Relaxed structures: CaHfO3

In CaHfO3, one O atom in 24 (next to 2 Ca and 2 Hf) was replaced by N, F or S. All runs used one cell of 40 atoms, in which the atoms and the lattice relaxed.

CaHfO3 (Pnma), relaxed in r2SCAN:
{"group": "Pnma", "cell": {"a": 5.734, "b": 7.968, "c": 5.555}, "sites": [["Ca", "4c", 0.0503, 0.25, 0.5131], ["Hf", "4a", 0, 0, 0], ["O", "4c", 0.0384, 0.75, 0.8959], ["O", "8d", 0.2014, 0.5551, 0.3012]]}

CaHfO3 (Pnma), relaxed in PBEsol:
{"group": "Pnma", "cell": {"a": 5.717, "b": 7.938, "c": 5.533}, "sites": [["Ca", "4c", 0.0509, 0.25, 0.5136], ["Hf", "4a", 0, 0, 0], ["O", "4c", 0.0396, 0.75, 0.8939], ["O", "8d", 0.201, 0.5564, 0.3016]]}

N substituting for O (next to 2 Ca and 2 Hf) in CaHfO3 (Pnma), 1 in 24, spin-polarized, relaxed in r2SCAN:
40
Lattice="-5.7455 0 -5.5687 5.7176 0 -5.5398 0.0139 -8.0214 5.5542" pbc="T T T"
Ca -0.313 -1.985 -8.244
O 1.135 -3.55 -7.232
O 1.14 -0.435 -7.217
O -1.701 -3.491 -6.687
O 4.031 -0.519 -6.672
O -1.723 -0.421 -6.666
O -0.214 -6.016 -6.112
Hf -0.021 -3.989 -5.566
Ca -3.169 -1.981 -5.628
Ca 2.563 -2.03 -5.613
O 0.193 -1.987 -4.975
O 1.705 -4.379 -4.472
O -1.173 -7.566 -3.901
O -1.173 -4.466 -3.901
O -2.64 -2.044 -3.377
O 3.092 -1.967 -3.363
Ca 0.27 -6.016 -2.892
Hf -2.878 -8.01 -2.776
Hf -2.878 -4.022 -2.776
Hf 2.854 -3.955 -2.77
Hf -2.878 -0.056 -2.785
Ca -0.299 -2.026 -2.689
O -3.099 -6.016 -2.197
N 2.682 -6.016 -2.194
O 1.154 -3.575 -1.663
O 1.149 -0.461 -1.678
O -1.709 -3.59 -1.111
O -0.208 -6.016 -0.594
Hf -0.002 -8.006 0.011
Hf -0.002 -4.026 0.011
Hf -0.007 -0.022 -0.012
Ca -2.595 -6.016 0.098
Ca 3.185 -6.016 0.145
O 0.207 -2.024 0.579
O -4.012 -7.653 1.068
O 1.7 -7.563 1.124
O 1.7 -4.469 1.124
O -1.173 -7.547 1.671
O -1.173 -4.486 1.671
Ca 0.286 -6.016 2.715

N substituting for O (next to 2 Ca and 2 Hf) in CaHfO3 (Pnma), 1 in 24, spin-polarized, relaxed in PBEsol:
40
Lattice="-5.7266 0 -5.5464 5.6989 0 -5.5177 0.0138 -7.9876 5.532" pbc="T T T"
Ca -0.317 -1.974 -8.208
O 1.129 -3.522 -7.206
O 1.134 -0.44 -7.189
O -1.698 -3.468 -6.657
O 4.015 -0.526 -6.643
O -1.72 -0.427 -6.636
O -0.219 -5.991 -6.097
Ca -3.161 -1.97 -5.606
Ca 2.552 -2.024 -5.591
Hf -0.022 -3.972 -5.544
O 0.198 -1.977 -4.945
O 1.704 -4.366 -4.459
O -1.166 -7.525 -3.882
O -1.166 -4.456 -3.882
O -2.623 -2.035 -3.375
O 3.09 -1.958 -3.361
Ca 0.277 -5.991 -2.883
Hf -2.869 -7.976 -2.765
Hf -2.869 -4.005 -2.765
Hf 2.846 -3.944 -2.758
Hf -2.867 -0.05 -2.772
Ca -0.303 -2.019 -2.676
O -3.098 -5.991 -2.175
N 2.666 -5.991 -2.185
O 1.148 -3.554 -1.657
O 1.142 -0.472 -1.674
O -1.706 -3.566 -1.104
O -0.215 -5.991 -0.603
Hf -0.001 -7.971 0.013
Hf -0.001 -4.01 0.013
Hf -0.008 -0.022 -0.011
Ca -2.587 -5.991 0.1
Ca 3.175 -5.991 0.136
O 0.212 -2.016 0.588
O -3.995 -7.615 1.059
O 1.696 -7.52 1.118
O 1.696 -4.462 1.118
O -1.167 -7.504 1.668
O -1.167 -4.477 1.668
Ca 0.287 -5.991 2.704

F substituting for O (next to 2 Ca and 2 Hf) in CaHfO3 (Pnma), 1 in 24, relaxed in r2SCAN:
40
Lattice="-5.7303 0 -5.5632 5.7324 0 -5.5654 -0.0011 -8.0112 5.5643" pbc="T T T"
Ca -0.263 -1.964 -8.266
O 1.169 -3.541 -7.23
O 1.185 -0.403 -7.238
O -1.709 -3.588 -6.698
O -1.7 -0.46 -6.672
O 4.022 -0.418 -6.699
O -0.225 -6.008 -6.151
Ca -3.165 -2.048 -5.669
Ca 2.567 -1.958 -5.67
Hf 0.002 -4.006 -5.572
O 0.221 -2.003 -4.988
O 1.692 -4.493 -4.419
O -1.173 -7.562 -3.901
O -1.173 -4.454 -3.901
O -2.644 -2.014 -3.387
O 3.088 -1.992 -3.388
Ca 0.25 -6.008 -2.876
Hf -2.868 -7.993 -2.761
Hf -2.868 -4.024 -2.761
Hf 2.875 -3.883 -2.84
Hf -2.856 -0.123 -2.839
Ca -0.264 -2.042 -2.702
O -3.073 -6.008 -2.2
F 2.639 -6.008 -2.135
O 1.184 -3.603 -1.673
O 1.168 -0.464 -1.666
O -1.701 -3.545 -1.108
O -0.213 -6.008 -0.591
Hf -0.004 -8.002 0.009
Hf -0.004 -4.015 0.009
Ca -2.564 -6.008 0.078
Ca 3.189 -6.008 0.175
O 0.219 -2.003 0.576
O 1.699 -7.564 1.121
O -4.041 -7.524 1.147
O 1.699 -4.452 1.121
O -1.188 -7.531 1.674
O -1.188 -4.486 1.674
Ca 0.305 -6.008 2.703
Hf -0.001 -8.01 5.557

F substituting for O (next to 2 Ca and 2 Hf) in CaHfO3 (Pnma), 1 in 24, relaxed in PBEsol:
40
Lattice="-5.7109 0 -5.5418 5.7144 0 -5.5454 -0.0018 -7.9791 5.5436" pbc="T T T"
Ca -0.262 -1.957 -8.231
O 1.169 -3.515 -7.2
O 1.183 -0.411 -7.208
O -1.699 -3.561 -6.677
O 4.014 -0.428 -6.679
O -1.692 -0.471 -6.649
O -0.229 -5.984 -6.138
Ca -3.155 -2.038 -5.654
Ca 2.557 -1.951 -5.656
Hf 0.002 -3.99 -5.551
O 0.227 -1.995 -4.958
O 1.685 -4.487 -4.401
O -1.17 -7.522 -3.887
O -1.17 -4.447 -3.887
O -2.629 -2.008 -3.389
O 3.083 -1.982 -3.391
Ca 0.248 -5.984 -2.869
Hf 2.865 -3.866 -2.831
Hf -2.848 -0.124 -2.829
Hf -2.859 -7.961 -2.75
Hf -2.859 -4.008 -2.75
Ca -0.264 -2.032 -2.687
O -3.067 -5.984 -2.18
F 2.627 -5.984 -2.112
O 1.181 -3.578 -1.665
O 1.167 -0.474 -1.657
O -1.694 -3.518 -1.106
O -0.22 -5.984 -0.6
Hf -0.004 -7.97 0.009
Hf -0.004 -3.999 0.009
Hf 0.001 0 -0.007
Ca -2.555 -5.984 0.084
Ca 3.183 -5.984 0.184
O 0.225 -1.995 0.585
O -4.03 -7.481 1.144
O 1.691 -7.523 1.12
O 1.691 -4.446 1.12
O -1.186 -7.491 1.665
O -1.186 -4.478 1.665
Ca 0.304 -5.984 2.69

S substituting for O (next to 2 Ca and 2 Hf) in CaHfO3 (Pnma), 1 in 24, relaxed in r2SCAN:
40
Lattice="-5.7113 0 -5.5915 5.7078 0 -5.5879 0.0018 -8.2077 5.5897" pbc="T T T"
Ca -0.272 -2.064 -8.311
O 1.159 -3.657 -7.271
O 1.185 -0.596 -7.248
O -1.633 -3.475 -6.787
O -1.674 -0.423 -6.749
O -0.147 -6.156 -6.093
Ca 2.569 -2.097 -5.704
Ca -3.141 -2.007 -5.705
Hf -0.024 -4.066 -5.608
Hf 0.016 -0.014 -5.582
O 0.207 -2.047 -5.023
O 1.746 -4.377 -4.537
O -1.17 -7.74 -3.942
O -1.17 -4.571 -3.942
O -2.626 -2.177 -3.442
O 3.083 -1.927 -3.441
Hf 2.833 -3.843 -2.862
Hf -2.876 -0.261 -2.864
Hf -2.884 -8.18 -2.766
Ca 0.074 -6.156 -2.815
Hf -2.884 -4.131 -2.765
Ca -0.27 -2.04 -2.721
O -3.018 -6.156 -2.252
S 2.706 -6.156 -2.116
O 1.186 -3.507 -1.659
O 1.161 -0.446 -1.681
O -1.672 -3.681 -1.159
O -1.631 -0.629 -1.198
O -0.268 -6.156 -0.507
Hf 0.018 -4.09 0.008
Hf -0.022 -0.038 -0.019
Ca -2.622 -6.156 0.156
Ca 3.199 -6.156 0.421
O 0.209 -2.056 0.567
O -3.962 -7.934 1.051
O 1.674 -7.737 1.148
O 1.674 -4.574 1.148
O -1.15 -7.888 1.666
O -1.15 -4.423 1.666
Ca 0.114 -6.156 2.731

S substituting for O (next to 2 Ca and 2 Hf) in CaHfO3 (Pnma), 1 in 24, relaxed in PBEsol:
40
Lattice="-5.6928 0 -5.5699 5.689 0 -5.5661 0.0019 -8.1696 5.568" pbc="T T T"
Ca -0.275 -2.05 -8.274
O 1.154 -3.624 -7.241
O 1.181 -0.598 -7.22
O -1.629 -3.453 -6.764
O -1.668 -0.435 -6.72
O -0.159 -6.127 -6.08
Ca 2.556 -2.087 -5.687
Ca -3.135 -1.998 -5.689
Hf -0.027 -4.048 -5.587
Hf 0.018 -0.011 -5.561
O 0.211 -2.037 -4.992
O 1.74 -4.372 -4.522
O -1.166 -7.694 -3.923
O -1.166 -4.56 -3.923
O -2.608 -2.17 -3.445
O 3.083 -1.915 -3.444
Hf 2.823 -3.824 -2.855
Hf -2.868 -0.261 -2.857
Hf -2.876 -8.14 -2.75
Ca 0.089 -6.127 -2.814
Hf -2.876 -4.114 -2.75
Ca -0.273 -2.035 -2.706
O -3.016 -6.127 -2.223
S 2.698 -6.127 -2.1
O 1.183 -3.487 -1.652
O 1.156 -0.461 -1.673
O -1.666 -3.649 -1.152
O -1.627 -0.632 -1.196
O -0.267 -6.127 -0.521
Hf 0.02 -4.074 0.007
Hf -0.025 -0.037 -0.019
Ca -2.603 -6.127 0.168
Ca 3.189 -6.127 0.42
O 0.213 -2.048 0.576
O -3.949 -7.883 1.044
O 1.668 -7.689 1.148
O 1.668 -4.565 1.148
O -1.149 -7.833 1.658
O -1.149 -4.421 1.658
Ca 0.11 -6.127 2.72
